Relaxed structures: EuCu2Ge2

In EuCu2Ge2, a fraction x of the Cu atoms was replaced by Au. Every composition used one cell of 10 atoms with 4 of these sites, and the atoms and the lattice relaxed.

EuCu2Ge2 (Fmmm), spin-polarized, relaxed in PBEsol (VASP):
{"group": "Fmmm", "cell": {"a": 5.81, "b": 5.814, "c": 10.112}, "sites": [["Cu", "8f", 0.25, 0.25, 0.25], ["Eu", "4a", 0, 0, 0], ["Ge", "8i", 0, 0, 0.377]]}

EuCuAuGe2 (F222), spin-polarized, relaxed in PBEsol (VASP):
{"group": "F222", "cell": {"a": 5.969, "b": 5.973, "c": 10.432}, "sites": [["Au", "4c", 0.25, 0.25, 0.25], ["Cu", "4d", 0.25, 0.25, 0.75], ["Eu", "4a", 0, 0, 0], ["Ge", "8g", 0, 0, 0.3827]]}

EuAu2Ge2 (Fmmm), spin-polarized, relaxed in PBEsol (VASP):
{"group": "Fmmm", "cell": {"a": 6.233, "b": 6.236, "c": 10.357}, "sites": [["Au", "8f", 0.25, 0.25, 0.25], ["Eu", "4a", 0, 0, 0], ["Ge", "8i", 0, 0, 0.3824]]}
